Relaxed structures: AuAg2Sn

In AuAg2Sn, one Au atom in 8 was replaced by Cu, Pd or Cd. All runs used one cell of 32 atoms, in which the atoms and the lattice relaxed.

AuAg2Sn (I-4m2), relaxed in PBEsol:
{"group": "I-4m2", "cell": {"a": 4.311, "c": 7.877}, "sites": [["Ag", "2a", 0, 0, 0], ["Ag", "2d", 0, 0.5, 0.75], ["Au", "2b", 0, 0, 0.5], ["Sn", "2c", 0, 0.5, 0.25]]}

AuAg2Sn (I-4m2), relaxed in HSE12s:
{"group": "I-4m2", "cell": {"a": 4.434, "c": 7.795}, "sites": [["Ag", "2a", 0, 0, 0], ["Ag", "2d", 0, 0.5, 0.75], ["Au", "2b", 0, 0, 0.5], ["Sn", "2c", 0, 0.5, 0.25]]}

AuAg2Sn (I-4m2), relaxed in HSE06:
{"group": "I-4m2", "cell": {"a": 4.42, "c": 7.814}, "sites": [["Ag", "2a", 0, 0, 0], ["Ag", "2d", 0, 0.5, 0.75], ["Au", "2b", 0, 0, 0.5], ["Sn", "2c", 0, 0.5, 0.25]]}

Cu substituting for Au in AuAg2Sn (I-4m2), 1 in 8, relaxed in r2SCAN:
{"group": "I-4m2", "cell": {"a": 8.717, "c": 15.774}, "sites": [["Ag", "2c", 0, 0.5, 0.25], ["Ag", "2d", 0, 0.5, 0.75], ["Ag", "4e", 0, 0, 0.2484], ["Ag", "8g", 0.2469, 0.2469, 0.5], ["Ag", "8i", 0, 0.2429, 0.6229], ["Ag", "8i", 0, 0.2519, 0.1246], ["Au", "2a", 0, 0, 0], ["Au", "4f", 0, 0.5, 0.5013], ["Au", "8h", 0.2498, 0.2502, 0.75], ["Cu", "2b", 0, 0, 0.5], ["Sn", "8i", 0, 0.2465, 0.3769], ["Sn", "8i", 0, 0.2506, 0.8753]]}

Cu substituting for Au in AuAg2Sn (I-4m2), 1 in 8, relaxed in PBEsol:
{"group": "I-4m2", "cell": {"a": 8.585, "c": 15.737}, "sites": [["Ag", "2c", 0, 0.5, 0.25], ["Ag", "2d", 0, 0.5, 0.75], ["Ag", "4e", 0, 0, 0.2485], ["Ag", "8g", 0.2472, 0.2472, 0.5], ["Ag", "8i", 0, 0.244, 0.6231], ["Ag", "8i", 0, 0.2517, 0.1246], ["Au", "2a", 0, 0, 0], ["Au", "4f", 0, 0.5, 0.5008], ["Au", "8h", 0.25, 0.25, 0.75], ["Cu", "2b", 0, 0, 0.5], ["Sn", "8i", 0, 0.2461, 0.3769], ["Sn", "8i", 0, 0.2506, 0.8753]]}

Cu substituting for Au in AuAg2Sn (I-4m2), 1 in 8, relaxed in HSE12s:
{"group": "I-4m2", "cell": {"a": 8.834, "c": 15.583}, "sites": [["Ag", "2c", 0, 0.5, 0.25], ["Ag", "2d", 0, 0.5, 0.75], ["Ag", "4e", 0, 0, 0.249], ["Ag", "8g", 0.248, 0.248, 0.5], ["Ag", "8i", 0, 0.2442, 0.6233], ["Ag", "8i", 0, 0.2517, 0.1248], ["Au", "2a", 0, 0, 0], ["Au", "4f", 0, 0.5, 0.5015], ["Au", "8h", 0.2497, 0.2503, 0.75], ["Cu", "2b", 0, 0, 0.5], ["Sn", "8i", 0, 0.2478, 0.3763], ["Sn", "8i", 0, 0.2501, 0.8752]]}

Cu substituting for Au in AuAg2Sn (I-4m2), 1 in 8, relaxed in HSE06:
{"group": "I-4m2", "cell": {"a": 8.809, "c": 15.608}, "sites": [["Ag", "2c", 0, 0.5, 0.25], ["Ag", "2d", 0, 0.5, 0.75], ["Ag", "4e", 0, 0, 0.2488], ["Ag", "8g", 0.2478, 0.2478, 0.5], ["Ag", "8i", 0, 0.2439, 0.6232], ["Ag", "8i", 0, 0.2518, 0.1247], ["Au", "2a", 0, 0, 0], ["Au", "4f", 0, 0.5, 0.5015], ["Au", "8h", 0.2497, 0.2503, 0.75], ["Cu", "2b", 0, 0, 0.5], ["Sn", "8i", 0, 0.2475, 0.3765], ["Sn", "8i", 0, 0.2502, 0.8752]]}

Pd substituting for Au in AuAg2Sn (I-4m2), 1 in 8, relaxed in r2SCAN:
{"group": "I-4m2", "cell": {"a": 8.668, "c": 15.976}, "sites": [["Ag", "2c", 0, 0.5, 0.25], ["Ag", "2d", 0, 0.5, 0.75], ["Ag", "4e", 0, 0, 0.2502], ["Ag", "8g", 0.2495, 0.2495, 0.5], ["Ag", "8i", 0, 0.2495, 0.6242], ["Ag", "8i", 0, 0.2513, 0.1253], ["Au", "2a", 0, 0, 0], ["Au", "4f", 0, 0.5, 0.0006], ["Au", "8h", 0.2487, 0.2513, 0.25], ["Pd", "2b", 0, 0, 0.5], ["Sn", "8i", 0, 0.2438, 0.3783], ["Sn", "8i", 0, 0.2497, 0.8746]]}

Pd substituting for Au in AuAg2Sn (I-4m2), 1 in 8, relaxed in PBEsol:
{"group": "I-4m2", "cell": {"a": 8.544, "c": 15.909}, "sites": [["Ag", "2c", 0, 0.5, 0.25], ["Ag", "2d", 0, 0.5, 0.75], ["Ag", "4e", 0, 0, 0.25], ["Ag", "8g", 0.2496, 0.2496, 0.5], ["Ag", "8i", 0, 0.2501, 0.6244], ["Ag", "8i", 0, 0.2513, 0.1252], ["Au", "2a", 0, 0, 0], ["Au", "4f", 0, 0.5, 0.0007], ["Au", "8h", 0.2485, 0.2515, 0.25], ["Pd", "2b", 0, 0, 0.5], ["Sn", "8i", 0, 0.2437, 0.3782], ["Sn", "8i", 0, 0.2499, 0.8747]]}

Pd substituting for Au in AuAg2Sn (I-4m2), 1 in 8, relaxed in HSE12s:
{"group": "I-4m2", "cell": {"a": 8.815, "c": 15.654}, "sites": [["Ag", "2c", 0, 0.5, 0.25], ["Ag", "2d", 0, 0.5, 0.75], ["Ag", "4e", 0, 0, 0.2508], ["Ag", "8g", 0.2496, 0.2496, 0], ["Ag", "8i", 0, 0.2498, 0.6238], ["Ag", "8i", 0, 0.2507, 0.1256], ["Au", "2a", 0, 0, 0], ["Au", "4f", 0, 0.5, 0.0011], ["Au", "8h", 0.2488, 0.2512, 0.25], ["Pd", "2b", 0, 0, 0.5], ["Sn", "8i", 0, 0.2434, 0.3786], ["Sn", "8i", 0, 0.2497, 0.8745]]}

Pd substituting for Au in AuAg2Sn (I-4m2), 1 in 8, relaxed in HSE06:
{"group": "I-4m2", "cell": {"a": 8.777, "c": 15.727}, "sites": [["Ag", "2c", 0, 0.5, 0.25], ["Ag", "2d", 0, 0.5, 0.75], ["Ag", "4e", 0, 0, 0.2505], ["Ag", "8g", 0.2499, 0.2499, 0], ["Ag", "8i", 0, 0.2498, 0.624], ["Ag", "8i", 0, 0.2508, 0.1254], ["Au", "2a", 0, 0, 0], ["Au", "4f", 0, 0.5, 0.0009], ["Au", "8h", 0.2488, 0.2512, 0.25], ["Pd", "2b", 0, 0, 0.5], ["Sn", "8i", 0, 0.2435, 0.3785], ["Sn", "8i", 0, 0.2498, 0.8745]]}

Cd substituting for Au in AuAg2Sn (I-4m2), 1 in 8, relaxed in r2SCAN:
{"group": "I-4m2", "cell": {"a": 8.729, "c": 16.013}, "sites": [["Ag", "2c", 0, 0.5, 0.25], ["Ag", "2d", 0, 0.5, 0.75], ["Ag", "4e", 0, 0, 0.2495], ["Ag", "8g", 0.2479, 0.2479, 0.5], ["Ag", "8i", 0, 0.2494, 0.626], ["Ag", "8i", 0, 0.2498, 0.1242], ["Au", "2a", 0, 0, 0], ["Au", "4f", 0, 0.5, 0.5021], ["Au", "8h", 0.2486, 0.2514, 0.75], ["Cd", "2b", 0, 0, 0.5], ["Sn", "8i", 0, 0.2495, 0.8754], ["Sn", "8i", 0, 0.256, 0.3717]]}

Cd substituting for Au in AuAg2Sn (I-4m2), 1 in 8, relaxed in PBEsol:
{"group": "I-4m2", "cell": {"a": 8.571, "c": 16.054}, "sites": [["Ag", "2c", 0, 0.5, 0.25], ["Ag", "2d", 0, 0.5, 0.75], ["Ag", "4e", 0, 0, 0.2498], ["Ag", "8g", 0.2486, 0.2486, 0.5], ["Ag", "8i", 0, 0.2493, 0.6256], ["Ag", "8i", 0, 0.2494, 0.1246], ["Au", "2a", 0, 0, 0], ["Au", "4f", 0, 0.5, 0.5015], ["Au", "8h", 0.2484, 0.2516, 0.75], ["Cd", "2b", 0, 0, 0.5], ["Sn", "8i", 0, 0.2495, 0.8753], ["Sn", "8i", 0, 0.256, 0.3718]]}

Cd substituting for Au in AuAg2Sn (I-4m2), 1 in 8, relaxed in HSE12s:
{"group": "I-4m2", "cell": {"a": 8.784, "c": 16.009}, "sites": [["Ag", "2c", 0, 0.5, 0.25], ["Ag", "2d", 0, 0.5, 0.75], ["Ag", "4e", 0, 0, 0.2496], ["Ag", "8g", 0.2488, 0.2488, 0.5], ["Ag", "8i", 0, 0.2499, 0.1243], ["Ag", "8i", 0, 0.2503, 0.6264], ["Au", "2a", 0, 0, 0], ["Au", "4f", 0, 0.5, 0.5019], ["Au", "8h", 0.2492, 0.2508, 0.75], ["Cd", "2b", 0, 0, 0.5], ["Sn", "8i", 0, 0.2496, 0.8752], ["Sn", "8i", 0, 0.2558, 0.3718]]}

Cd substituting for Au in AuAg2Sn (I-4m2), 1 in 8, relaxed in HSE06:
{"group": "I-4m2", "cell": {"a": 8.772, "c": 15.99}, "sites": [["Ag", "2c", 0, 0.5, 0.25], ["Ag", "2d", 0, 0.5, 0.75], ["Ag", "4e", 0, 0, 0.2495], ["Ag", "8g", 0.2485, 0.2485, 0.5], ["Ag", "8i", 0, 0.2499, 0.1242], ["Ag", "8i", 0, 0.25, 0.6263], ["Au", "2a", 0, 0, 0], ["Au", "4f", 0, 0.5, 0.502], ["Au", "8h", 0.249, 0.251, 0.75], ["Cd", "2b", 0, 0, 0.5], ["Sn", "8i", 0, 0.2496, 0.8753], ["Sn", "8i", 0, 0.2559, 0.3717]]}
